Relaxed structures: Hg2Zn3S4Se

In Hg2Zn3S4Se, one S atom in 20 (site 3 of 4) was replaced by P, Cl or Sb. All runs used one cell of 50 atoms, in which the atoms and the lattice relaxed.

Hg2Zn3S4Se (Cm), relaxed in r2SCAN:
{"group": "Cm", "cell": {"a": 13.241, "b": 3.969, "c": 9.821, "beta": 119.26}, "sites": [["Hg", "2a", 0.0998, 0.5, 0.4078], ["Hg", "2a", 0.4987, 0.5, 0.9825], ["S", "2a", 0.1098, 0.5, 0.156], ["S", "2a", 0.2178, 0, 0.5758], ["S", "2a", 0.3895, 0, 0.3485], ["S", "2a", 0.4981, 0.5, 0.7227], ["Se", "2a", 0.2894, 0.5, 0.9537], ["Zn", "2a", 0.1954, 0, 0.7965], ["Zn", "2a", 0.3006, 0.5, 0.2116], ["Zn", "2a", 0.4009, 0, 0.5948]]}

P substituting for S (site 3 of 4) in Hg2Zn3S4Se (Cm), 1 in 20, relaxed in r2SCAN:
50
Lattice="-4.7824 0 8.5673 6.6195 -9.9032 0.0245 6.6195 9.9032 0.0245" pbc="T T T"
Hg 6.538 1.981 0.122
Hg 6.575 -5.944 0.198
Hg 6.543 -1.983 0.186
Hg -0.045 0.002 0.173
Hg 6.543 5.944 0.186
Se 2.558 -3.95 0.413
Se 9.177 -1.992 0.437
Se 2.59 -0.008 0.393
Se 9.178 1.981 0.438
Se 2.59 3.97 0.393
Zn 3.1 1.981 1.744
Zn 3.038 -5.934 1.759
Zn 3.054 -1.98 1.782
Zn 9.658 -0.008 1.783
Zn 3.054 5.941 1.782
S 5.29 -5.925 2.394
S 5.316 -1.974 2.412
S 5.355 1.981 2.385
S 5.316 5.936 2.412
S 5.29 9.886 2.394
Zn 5.973 -7.923 3.486
Zn 6.004 -3.958 3.499
Zn 5.99 0.005 3.524
Zn 5.99 3.957 3.524
Zn 6.004 7.919 3.499
P 1.667 1.981 3.558
S 8.331 -3.968 3.695
S 1.711 -1.974 3.671
S 8.328 -0.005 3.693
S 8.328 3.966 3.693
Hg 2.454 0.198 5.01
Hg 2.454 3.763 5.01
Hg 2.453 -7.923 5.113
Hg 2.466 -3.936 5.104
Hg 2.466 7.897 5.104
S 4.969 -3.958 5.612
S -1.651 -1.984 5.587
S 4.962 -0.009 5.634
S -1.664 1.981 5.591
S 4.962 3.971 5.634
Zn -1.106 -0.003 6.745
Zn -1.106 3.964 6.745
Zn -1.127 -3.96 6.772
Zn 5.492 -1.982 6.797
Zn 5.489 1.981 6.791
S 1.15 -0.026 7.239
S 1.15 3.988 7.239
S 1.133 -3.968 7.265
S 7.752 -1.974 7.289
S 7.749 1.981 7.3

P substituting for S (site 3 of 4) in Hg2Zn3S4Se (Cm), 1 in 20, relaxed in PBEsol:
50
Lattice="-4.7467 0 8.5028 6.5693 -9.8429 0.024 6.5693 9.8429 0.024" pbc="T T T"
Hg 6.485 1.969 0.116
Hg 6.522 -5.907 0.189
Hg 6.487 -1.97 0.175
Hg -0.047 0.002 0.165
Hg 6.487 5.907 0.175
Se 2.532 -3.925 0.411
Se 9.101 -1.981 0.435
Se 2.568 -0.008 0.391
Se 9.104 1.969 0.434
Se 2.568 3.945 0.391
Zn 3.018 -5.897 1.747
Zn 3.082 1.969 1.734
Zn 3.034 -1.966 1.772
Zn 9.587 -0.009 1.771
Zn 3.034 5.903 1.772
S 5.256 -5.889 2.37
S 5.284 -1.963 2.388
S 5.323 1.969 2.362
S 5.284 5.9 2.388
S 5.256 9.826 2.37
Zn 5.928 -7.874 3.457
Zn 5.962 -3.935 3.47
Zn 5.946 0.004 3.494
P 1.658 1.969 3.539
Zn 5.946 3.933 3.494
Zn 5.962 7.872 3.47
S 8.275 -3.947 3.681
S 1.706 -1.959 3.657
S 8.27 -0.003 3.674
S 8.27 3.94 3.674
Hg 2.434 0.183 4.978
Hg 2.434 3.754 4.978
Hg 2.442 -3.916 5.065
Hg 8.999 1.969 5.1
Hg 2.442 7.854 5.065
S -1.645 -1.973 5.542
S -1.658 1.969 5.546
S 4.925 -3.932 5.566
S 4.919 -0.009 5.588
S 4.919 3.946 5.588
Zn 5.466 -5.903 6.715
Zn 5.446 -1.97 6.744
Zn -1.103 -0.003 6.691
Zn 5.444 1.969 6.736
Zn 5.446 5.908 6.744
S 1.126 -3.945 7.212
S 7.695 -1.961 7.236
S 1.142 -0.024 7.186
S 7.691 1.969 7.249
S 1.142 3.961 7.186

P substituting for S (site 3 of 4) in Hg2Zn3S4Se (Cm), 1 in 20, relaxed in HSE06:
50
Lattice="-4.8235 0 8.5967 6.6547 -9.9464 0.0126 6.6547 9.9464 0.0126" pbc="T T T"
Hg 6.583 -1.989 0.146
Hg -0.048 0 0.147
Hg 6.581 1.989 0.105
Hg 6.583 5.967 0.146
Hg 6.606 -5.968 0.159
Se 2.554 -3.967 0.415
Se 9.208 -2.001 0.427
Se 2.58 -0.007 0.395
Se 9.211 1.989 0.426
Se 2.58 3.986 0.395
Zn 3.058 -5.961 1.766
Zn 3.074 -1.983 1.784
Zn 9.713 -0.007 1.778
Zn 3.114 1.989 1.761
Zn 3.074 5.962 1.784
S 5.333 -5.952 2.362
S 5.361 -1.986 2.379
S 5.398 1.989 2.36
S 5.361 5.964 2.379
S 5.333 9.931 2.362
Zn 6.01 -7.957 3.487
Zn 6.032 -3.981 3.491
Zn 6.024 0.003 3.513
Zn 6.024 3.975 3.513
Zn 6.032 7.959 3.491
P 1.686 1.989 3.598
S 8.384 -4.004 3.713
S 1.73 -1.964 3.701
S 8.38 -0.01 3.71
S 8.38 3.988 3.71
Hg 2.461 -3.956 5.116
Hg 2.456 0.173 5.056
Hg 9.103 1.989 5.137
Hg 2.456 3.806 5.056
Hg 2.461 7.934 5.116
S 4.966 -3.974 5.607
S -1.688 -1.994 5.594
S 4.97 -0.006 5.629
S -1.708 1.989 5.6
S 4.97 3.985 5.629
Zn 5.514 -5.968 6.782
Zn 5.502 -1.992 6.807
Zn -1.141 0 6.77
Zn 5.507 1.989 6.805
Zn 5.502 5.971 6.807
S 1.128 -3.98 7.277
S 7.783 -1.987 7.29
S 1.136 -0.017 7.262
S 7.784 1.989 7.303
S 1.136 3.995 7.262

Cl substituting for S (site 3 of 4) in Hg2Zn3S4Se (Cm), 1 in 20, relaxed in r2SCAN:
50
Lattice="-4.8176 0 8.6281 6.6498 -9.9206 0.0145 6.6498 9.9206 0.0145" pbc="T T T"
Hg 6.565 -5.937 0.144
Hg 6.582 -1.973 0.191
Hg 13.214 -0.016 0.159
Hg 6.609 1.984 0.224
Hg 6.582 5.941 0.191
Se 2.589 -3.962 0.391
Se 9.239 -1.99 0.405
Se 2.574 -0.012 0.384
Se 9.243 1.984 0.416
Se 2.574 3.98 0.384
Zn 3.139 1.984 1.629
Zn 3.07 -5.94 1.746
Zn 3.088 -1.984 1.748
Zn 3.088 5.952 1.748
Zn 9.719 -0.013 1.761
S 5.327 -5.943 2.397
S 5.33 -1.991 2.425
S -1.323 -0.01 2.383
S 5.31 1.984 2.447
S 5.33 5.959 2.425
Zn 5.846 -7.937 3.482
Zn 6.003 -3.975 3.528
Zn 6.014 -0.014 3.511
Zn 6.014 3.983 3.511
Zn 6.003 7.943 3.528
S 8.35 -3.985 3.642
S 1.7 -1.967 3.628
S 8.353 0.006 3.647
Cl 1.641 1.984 3.563
S 8.353 3.962 3.647
Hg 2.452 -3.998 5.096
Hg 9.102 -1.955 5.111
Hg 9.083 1.984 5.131
Hg 2.555 -0.32 5.327
Hg 2.555 4.288 5.327
S 4.978 -3.966 5.636
S -1.672 -1.986 5.622
S -1.682 1.984 5.619
S 5.034 -0.005 5.654
S 5.034 3.973 5.654
Zn 5.49 -5.945 6.803
Zn -1.106 -3.947 6.82
Zn 5.544 -2.006 6.835
Zn -1.16 -0.007 6.789
Zn 5.517 1.984 6.841
S 1.151 -3.941 7.286
S 7.8 -2.012 7.301
S 1.094 0.028 7.322
S 7.781 1.984 7.307
S 1.094 3.94 7.322

Cl substituting for S (site 3 of 4) in Hg2Zn3S4Se (Cm), 1 in 20, relaxed in PBEsol:
50
Lattice="-4.78 0 8.561 6.5967 -9.8645 0.0136 6.5967 9.8645 0.0136" pbc="T T T"
Hg 6.506 -5.906 0.13
Hg 13.102 -0.012 0.143
Hg 6.525 -1.966 0.175
Hg 6.549 1.973 0.208
Hg 6.525 5.912 0.175
Se 2.561 -3.941 0.39
Se 9.158 -1.978 0.404
Se 2.545 -0.013 0.385
Se 9.162 1.973 0.416
Se 2.545 3.958 0.385
Zn 3.116 1.973 1.626
Zn 3.049 -5.907 1.738
Zn 3.068 -1.974 1.737
Zn 3.068 5.92 1.737
Zn 9.646 -0.012 1.751
S 5.298 -5.909 2.37
S 5.299 -1.98 2.397
S -1.299 -0.01 2.356
S 5.283 1.973 2.42
S 5.299 5.925 2.397
Zn 5.81 -7.892 3.453
Zn 5.957 -3.952 3.498
Zn 5.973 -0.015 3.48
Zn 5.973 3.96 3.48
Zn 5.957 7.898 3.498
S 8.29 -3.964 3.624
S 1.694 -1.955 3.61
S 8.297 0.002 3.634
Cl 1.646 1.973 3.562
S 8.297 3.944 3.634
Hg 2.428 -3.962 5.059
Hg 9.025 -1.957 5.073
Hg 9.011 1.973 5.085
Hg 2.526 -0.301 5.281
Hg 2.526 4.247 5.281
S 4.929 -3.943 5.59
S -1.668 -1.975 5.576
S 4.985 -0.003 5.605
S -1.675 1.973 5.576
S 4.985 3.949 5.605
Zn 5.436 -5.911 6.75
Zn -1.16 -0.007 6.736
Zn -1.109 -3.926 6.763
Zn 5.488 -1.992 6.777
Zn 5.465 1.973 6.785
S 1.138 -3.921 7.231
S 7.735 -1.997 7.245
S 7.719 1.973 7.247
S 1.084 0.026 7.269
S 1.084 3.919 7.269

Cl substituting for S (site 3 of 4) in Hg2Zn3S4Se (Cm), 1 in 20, relaxed in HSE06:
50
Lattice="-4.8369 0 8.6406 6.6734 -10.007 0.0127 6.6734 10.007 0.0127" pbc="T T T"
Hg 6.588 -5.998 0.11
Hg 13.261 -0.006 0.123
Hg 6.604 -2.002 0.162
Hg 6.638 2.001 0.175
Hg 6.604 6.005 0.162
Se 2.577 -3.996 0.404
Se 9.251 -2.008 0.417
Se 2.565 -0.011 0.395
Se 9.26 2.001 0.43
Se 2.565 4.014 0.395
Zn 3.155 2.001 1.633
Zn 3.083 -5.989 1.758
Zn 3.102 -2 1.759
Zn 9.756 -0.015 1.771
Zn 3.102 6.003 1.759
S 5.368 -5.996 2.374
S 5.371 -2.01 2.402
S -1.306 -0.008 2.362
S 5.356 2.001 2.412
S 5.371 6.012 2.402
Zn 5.872 -8.006 3.475
Zn 6.029 -4.012 3.526
Zn 6.04 -0.013 3.502
Zn 6.04 4.016 3.502
Zn 6.029 8.015 3.526
Cl 1.664 2.001 3.595
S 8.396 -4.015 3.685
S 1.723 -1.989 3.672
S 8.395 0.006 3.686
S 8.395 3.997 3.686
Hg 2.453 -4.039 5.111
Hg 9.126 -1.965 5.123
Hg 9.114 2.001 5.137
Hg 2.558 -0.327 5.345
Hg 2.558 4.33 5.345
S 4.975 -4.002 5.638
S -1.698 -2.002 5.626
S -1.702 2.001 5.623
S 5.025 -0.005 5.653
S 5.025 4.008 5.653
Zn 5.499 -5.997 6.814
Zn -1.123 -3.979 6.834
Zn 5.551 -2.025 6.847
Zn -1.174 -0.008 6.802
Zn 5.521 2.001 6.854
S 1.152 -3.982 7.301
S 7.826 -2.023 7.314
S 1.104 0.02 7.335
S 7.805 2.001 7.313
S 1.104 3.983 7.335

Sb substituting for S (site 3 of 4) in Hg2Zn3S4Se (Cm), 1 in 20, relaxed in r2SCAN:
50
Lattice="-4.8264 0 8.6067 6.6705 -9.9222 0.0193 6.6705 9.9222 0.0193" pbc="T T T"
Hg 6.636 1.984 0.072
Hg 6.632 -5.954 0.212
Hg 6.581 -1.999 0.213
Hg -0.038 0.001 0.193
Hg 6.581 5.968 0.213
Se 2.558 -3.941 0.393
Se 9.228 -2.012 0.413
Se 2.615 -0.035 0.357
Se 9.257 1.984 0.427
Se 2.615 4.004 0.357
Zn 3.296 1.984 1.554
Zn 3.02 -5.92 1.741
Zn 3.069 -1.99 1.795
Zn 9.69 -0.034 1.761
Zn 3.069 5.959 1.795
S 5.271 -5.904 2.374
S 5.337 -1.977 2.426
S 11.941 -0.05 2.393
S 5.462 1.984 2.369
S 5.337 5.946 2.426
Zn 5.756 -7.938 3.477
Zn 6.044 -3.96 3.513
Zn 6.046 -0.004 3.527
Sb 1.647 1.984 3.529
Zn 6.046 3.973 3.527
Zn 6.044 7.928 3.513
S 8.378 -3.969 3.695
S 1.708 -1.984 3.676
S 8.387 -0.012 3.693
S 8.387 3.981 3.693
Hg 2.475 -3.94 5.122
Hg 2.475 7.909 5.122
Hg 2.572 0.096 5.17
Hg 9.066 1.984 5.154
Hg 2.572 3.872 5.17
S 4.996 -3.955 5.617
S -1.674 -1.998 5.598
S -1.75 1.984 5.636
S 5.08 -0.021 5.675
S 5.08 3.99 5.675
Zn -1.131 -0.017 6.743
Zn 5.54 -5.936 6.763
Zn -1.103 -3.945 6.819
Zn 5.567 -2.008 6.839
Zn 5.56 1.984 6.839
S 1.157 -3.973 7.302
S 7.827 -1.981 7.321
S 1.118 -0.045 7.303
S 1.118 4.014 7.303
S 7.816 1.984 7.353

Sb substituting for S (site 3 of 4) in Hg2Zn3S4Se (Cm), 1 in 20, relaxed in PBEsol:
50
Lattice="-4.7864 0 8.5419 6.6168 -9.8603 0.02 6.6168 9.8603 0.02" pbc="T T T"
Hg 6.575 1.972 0.074
Hg 6.576 -5.921 0.203
Hg 6.522 -1.987 0.197
Hg -0.041 0.005 0.183
Hg 6.522 5.931 0.197
Se 2.531 -3.912 0.395
Se 9.148 -2.004 0.415
Se 2.592 -0.036 0.357
Se 9.179 1.972 0.428
Se 2.592 3.98 0.357
Zn 3.282 1.972 1.537
Zn 2.997 -5.881 1.731
Zn 3.051 -1.976 1.79
Zn 9.613 -0.035 1.751
Zn 3.051 5.92 1.79
S 5.236 -5.866 2.351
S 5.307 -1.967 2.404
S 11.853 -0.05 2.371
S 5.431 1.972 2.354
S 5.307 5.911 2.404
Zn 5.704 -7.888 3.446
Zn 6.002 -3.938 3.486
Zn 6 -0.007 3.503
Sb 1.634 1.972 3.491
Zn 6 3.951 3.503
Zn 6.002 7.882 3.486
S 8.322 -3.951 3.688
S 1.706 -1.965 3.668
S 8.327 -0.01 3.679
S 8.327 3.954 3.679
Hg 2.453 -3.92 5.085
Hg 2.541 0.088 5.134
Hg 8.999 1.972 5.119
Hg 2.541 3.857 5.134
Hg 2.453 7.864 5.085
S 4.951 -3.928 5.573
S -1.665 -1.988 5.553
S 5.028 -0.021 5.632
S -1.737 1.972 5.595
S 5.028 3.965 5.632
Zn 5.492 -5.896 6.71
Zn -1.124 -0.02 6.69
Zn -1.1 -3.921 6.768
Zn 5.517 -1.995 6.788
Zn 5.507 1.972 6.784
S 1.151 -3.953 7.249
S 7.768 -1.964 7.27
S 1.114 -0.041 7.251
S 7.754 1.972 7.299
S 1.114 3.985 7.251

Sb substituting for S (site 3 of 4) in Hg2Zn3S4Se (Cm), 1 in 20, relaxed in HSE06:
50
Lattice="-4.8706 0 8.6602 6.7072 -9.9324 0.0057 6.7072 9.9324 0.0057" pbc="T T T"
Hg 6.681 1.986 0.08
Hg 6.674 -5.961 0.166
Hg 6.628 -2.013 0.173
Hg -0.033 0.002 0.16
Hg 6.628 5.986 0.173
Se 2.609 -0.037 0.34
Se 2.609 4.01 0.34
Se 2.559 -3.94 0.4
Se 9.266 -2.019 0.406
Se 9.295 1.986 0.413
Zn 3.283 1.986 1.581
Zn 3.045 -5.927 1.756
Zn 3.096 -1.973 1.797
Zn 9.753 -0.033 1.761
Zn 3.096 5.946 1.797
S 5.323 -5.92 2.338
S 12.03 -0.04 2.344
S 5.502 1.986 2.348
S 5.392 -1.988 2.395
S 5.392 5.961 2.395
Zn 5.812 -7.946 3.5
Zn 6.074 -3.982 3.508
Zn -0.634 -1.977 3.503
Zn 6.081 -0.004 3.517
Zn 6.081 3.977 3.517
Sb 1.673 1.986 3.566
S 8.442 -4.059 3.725
S 1.735 -1.901 3.719
S 8.44 -0.03 3.716
S 8.44 4.003 3.716
Hg 2.46 -3.919 5.134
Hg 2.46 7.892 5.134
Hg 9.094 1.986 5.159
Hg 2.572 0.091 5.304
Hg 2.572 3.882 5.304
S 4.989 -3.953 5.612
S -1.718 -2.006 5.606
S 5.086 -0.014 5.679
S -1.812 1.986 5.653
S 5.086 3.987 5.679
Zn 5.525 -5.94 6.783
Zn -1.182 -0.019 6.777
Zn -1.136 -3.945 6.859
Zn 5.572 -2.015 6.864
Zn 5.58 1.986 6.877
S 1.147 -3.973 7.32
S 7.854 -1.986 7.325
S 1.091 -0.035 7.361
S 7.85 1.986 7.364
S 1.091 4.008 7.361
